Relaxed structures: GeSiO4

Films of GeSiO4 with (010) faces were cut to different thicknesses. Each has the bulk's composition, and bare surfaces. Indices refer to the conventional cell of the ordered crystal (Cmmm). On the tetragonal axes of the simpler crystal in which Si and Ge aren't told apart, (010) is of the type {110}. The in-plane lattice was held at the bulk's, and all atoms relaxed.

The (010) surface of GeSiO4 (Cmmm), 12.2 Å film, relaxed in PBEsol:
24
Lattice="2.7815 0 0 0 6.064 0 0 0 24.4414" pbc="T T F"
O 0 0 6.412
Si 1.391 0 7.387
O 1.391 1.857 7.46
O 1.391 4.207 7.46
Ge 0 3.032 7.784
O 0 0 8.704
O 0 3.032 9.594
Ge 0 0 10.565
O 1.391 1.243 10.683
O 1.391 4.821 10.683
Si 1.391 3.032 10.785
O 0 3.032 11.874
O 0 0 12.568
Si 1.391 0 13.656
O 1.391 1.789 13.759
O 1.391 4.275 13.759
Ge 0 3.032 13.877
O 0 0 14.847
O 0 3.032 15.737
Ge 0 0 16.657
O 1.391 1.175 16.982
O 1.391 4.889 16.982
Si 1.391 3.032 17.055
O 0 3.032 18.03

The (010) surface of GeSiO4 (Cmmm), 15.3 Å film, relaxed in PBEsol:
30
Lattice="2.7815 0 0 0 6.064 0 0 0 27.4967" pbc="T T F"
O 0 0 6.434
Si 1.391 0 7.412
O 1.391 1.857 7.452
O 1.391 4.207 7.452
Ge 0 3.032 7.758
O 0 0 8.729
O 0 3.032 9.569
Ge 0 0 10.612
O 1.391 1.249 10.685
Si 1.391 3.032 10.739
O 1.391 4.815 10.685
O 0 3.032 11.834
O 0 0 12.6
Si 1.391 0 13.748
O 1.391 1.807 13.748
Ge 0 3.032 13.748
O 1.391 4.257 13.748
O 0 0 14.897
O 0 3.032 15.663
O 1.391 1.249 16.812
Si 1.391 3.032 16.758
O 1.391 4.815 16.812
Ge 0 0 16.884
O 0 3.032 17.928
O 0 0 18.768
Ge 0 3.032 19.739
O 1.391 1.857 20.045
O 1.391 4.207 20.045
Si 1.391 0 20.085
O 0 0 21.062
